Relaxed structures: Ti3Se4Te2

In Ti3Se4Te2, one Te atom in 8 was replaced by P, As or Sb. All runs used one cell of 36 atoms, in which the atoms and the lattice relaxed.

P substituting for Te in Ti3Se4Te2 (P-3m1), 1 in 8, relaxed in PBE+D3(BJ):
{"group": "P3m1", "cell": {"a": 7.051, "c": 18.15}, "sites": [["P", "1a", 0, 0, 0.4162], ["Se", "1a", 0, 0, 0.0776], ["Se", "1a", 0, 0, 0.757], ["Se", "1b", "1/3", "2/3", 0.5881], ["Se", "1b", "1/3", "2/3", 0.9082], ["Se", "3d", 0.0005, 0.5003, 0.0777], ["Se", "3d", 0.3306, 0.1653, 0.5868], ["Se", "3d", 0.3335, 0.1667, 0.9085], ["Se", "3d", 0.5005, 0.001, 0.7562], ["Te", "1b", "1/3", "2/3", 0.2402], ["Te", "3d", 0.0002, 0.5001, 0.4358], ["Te", "3d", 0.3352, 0.1676, 0.2351], ["Ti", "1c", "2/3", "1/3", 0.3362], ["Ti", "1c", "2/3", "1/3", 0.6711], ["Ti", "1c", "2/3", "1/3", 0.993], ["Ti", "3d", 0.1587, 0.3174, 0.3387], ["Ti", "3d", 0.1664, 0.3328, 0.6724], ["Ti", "3d", 0.1668, 0.3336, 0.9928]]}

As substituting for Te in Ti3Se4Te2 (P-3m1), 1 in 8, relaxed in PBE+D3(BJ):
{"group": "P3m1", "cell": {"a": 7.053, "c": 18.153}, "sites": [["As", "1a", 0, 0, 0.4245], ["Se", "1a", 0, 0, 0.0775], ["Se", "1a", 0, 0, 0.7569], ["Se", "1b", "1/3", "2/3", 0.5881], ["Se", "1b", "1/3", "2/3", 0.9082], ["Se", "3d", 0.0003, 0.5002, 0.0776], ["Se", "3d", 0.3306, 0.1653, 0.5869], ["Se", "3d", 0.3335, 0.1667, 0.9084], ["Se", "3d", 0.5006, 0.0011, 0.7562], ["Te", "1b", "1/3", "2/3", 0.2385], ["Te", "3d", 0.0004, 0.5002, 0.4355], ["Te", "3d", 0.3344, 0.1672, 0.235], ["Ti", "1c", "2/3", "1/3", 0.3358], ["Ti", "1c", "2/3", "1/3", 0.6711], ["Ti", "1c", "2/3", "1/3", 0.9929], ["Ti", "3d", 0.1615, 0.323, 0.3374], ["Ti", "3d", 0.1665, 0.333, 0.6724], ["Ti", "3d", 0.1668, 0.3335, 0.9927]]}

Sb substituting for Te in Ti3Se4Te2 (P-3m1), 1 in 8, relaxed in PBE+D3(BJ):
{"group": "P3m1", "cell": {"a": 7.051, "c": 18.241}, "sites": [["Sb", "1a", 0, 0, 0.4393], ["Se", "1a", 0, 0, 0.077], ["Se", "1a", 0, 0, 0.7575], ["Se", "1b", "1/3", "2/3", 0.5893], ["Se", "1b", "1/3", "2/3", 0.9084], ["Se", "3d", 0.3309, 0.1654, 0.5886], ["Se", "3d", 0.3334, 0.1667, 0.9085], ["Se", "3d", 0.5, 0, 0.0769], ["Se", "3d", 0.5005, 0.0011, 0.7572], ["Te", "1b", "1/3", "2/3", 0.2343], ["Te", "3d", 0.3327, 0.1664, 0.2339], ["Te", "3d", 0.5, 0, 0.4339], ["Ti", "1c", "2/3", "1/3", 0.3337], ["Ti", "1c", "2/3", "1/3", 0.6727], ["Ti", "1c", "2/3", "1/3", 0.9925], ["Ti", "3d", 0.1667, 0.3334, 0.9924], ["Ti", "3d", 0.1667, 0.3334, 0.3333], ["Ti", "3d", 0.1667, 0.3334, 0.6737]]}
